Relaxed structures: MgZnSe2

Hydrostatic pressure was applied to MgZnSe2. The atoms and the lattice relaxed at each pressure.

MgZnSe2 (P-4m2), at 1 GPa, relaxed in r2SCAN (VASP):
{"group": "P-4m2", "cell": {"a": 4.071, "c": 5.797}, "sites": [["Mg", "1a", 0, 0, 0], ["Se", "2g", 0, 0.5, 0.262], ["Zn", "1c", 0.5, 0.5, 0.5]]}

MgZnSe2 (P-4m2), at 1 GPa, relaxed in PBEsol (Quantum ESPRESSO):
{"group": "P-4m2", "cell": {"a": 4.051, "c": 5.791}, "sites": [["Mg", "1a", 0, 0, 0], ["Se", "2g", 0, 0.5, 0.2642], ["Zn", "1c", 0.5, 0.5, 0.5]]}

MgZnSe2 (P-4m2), at 1 GPa, relaxed in WC (GPAW):
{"group": "P-4m2", "cell": {"a": 4.054, "c": 5.797}, "sites": [["Mg", "1a", 0, 0, 0], ["Se", "2g", 0, 0.5, 0.2645], ["Zn", "1c", 0.5, 0.5, 0.5]]}

MgZnSe2 (P-4m2), at 1 GPa, relaxed in SCAN+rVV10 (VASP):
{"group": "P-4m2", "cell": {"a": 4.06, "c": 5.756}, "sites": [["Mg", "1a", 0, 0, 0], ["Se", "2g", 0, 0.5, 0.2626], ["Zn", "1c", 0.5, 0.5, 0.5]]}

MgZnSe2 (P-4m2), at 2 GPa, relaxed in WC (GPAW):
{"group": "P-4m2", "cell": {"a": 4.031, "c": 5.769}, "sites": [["Mg", "1a", 0, 0, 0], ["Se", "2g", 0, 0.5, 0.2644], ["Zn", "1c", 0.5, 0.5, 0.5]]}

MgZnSe2 (P-4m2), at 2 GPa, relaxed in SCAN+rVV10 (VASP):
{"group": "P-4m2", "cell": {"a": 4.04, "c": 5.726}, "sites": [["Mg", "1a", 0, 0, 0], ["Se", "2g", 0, 0.5, 0.2625], ["Zn", "1c", 0.5, 0.5, 0.5]]}

MgZnSe2 (P-4m2), at 3 GPa, relaxed in r2SCAN (VASP):
{"group": "P-4m2", "cell": {"a": 4.03, "c": 5.743}, "sites": [["Mg", "1a", 0, 0, 0], ["Se", "2g", 0, 0.5, 0.2619], ["Zn", "1c", 0.5, 0.5, 0.5]]}

MgZnSe2 (P-4m2), at 3 GPa, relaxed in PBEsol (Quantum ESPRESSO):
{"group": "P-4m2", "cell": {"a": 4.007, "c": 5.737}, "sites": [["Mg", "1a", 0, 0, 0], ["Se", "2g", 0, 0.5, 0.2639], ["Zn", "1c", 0.5, 0.5, 0.5]]}

MgZnSe2 (P-4m2), at 3 GPa, relaxed in WC (GPAW):
{"group": "P-4m2", "cell": {"a": 4.009, "c": 5.744}, "sites": [["Mg", "1a", 0, 0, 0], ["Se", "2g", 0, 0.5, 0.2642], ["Zn", "1c", 0.5, 0.5, 0.5]]}

MgZnSe2 (P-4m2), at 3 GPa, relaxed in SCAN+rVV10 (VASP):
{"group": "P-4m2", "cell": {"a": 4.019, "c": 5.703}, "sites": [["Mg", "1a", 0, 0, 0], ["Se", "2g", 0, 0.5, 0.2624], ["Zn", "1c", 0.5, 0.5, 0.5]]}
